Relaxed structures: Sn4GeSe5

In Sn4GeSe5, every Ge atom was replaced by Zn, Hg or Pb. Each began in the structure of Sn4GeSe5, and the atoms and the lattice relaxed within its symmetry.

Sn4GeSe5 (I4), relaxed in r2SCAN (VASP):
{"group": "I4", "cell": {"a": 9.417, "c": 6.033}, "sites": [["Ge", "2a", 0, 0, 0.4766], ["Se", "2a", 0, 0, 0.0517], ["Se", "8c", 0.0989, 0.2904, 0.5257], ["Sn", "8c", 0.1013, 0.3004, 0.9951]]}

Sn4ZnSe5 (I4), unstable to distortion according to a learned potential, relaxed in r2SCAN (VASP):
{"group": "I4", "cell": {"a": 9.334, "c": 6.122}, "sites": [["Se", "2a", 0, 0, 0.0499], ["Se", "8c", 0.1003, 0.2639, 0.5348], ["Sn", "8c", 0.1056, 0.2953, 0.991], ["Zn", "2a", 0, 0, 0.4585]]}

Sn4HgSe5 (I4/m), relaxed in r2SCAN (VASP):
{"group": "I4/m", "cell": {"a": 9.514, "c": 5.873}, "sites": [["Hg", "2b", 0, 0, 0.5], ["Se", "2a", 0, 0, 0], ["Se", "8h", 0.098, 0.3108, 0.5], ["Sn", "8h", 0.0957, 0.3014, 0]]}
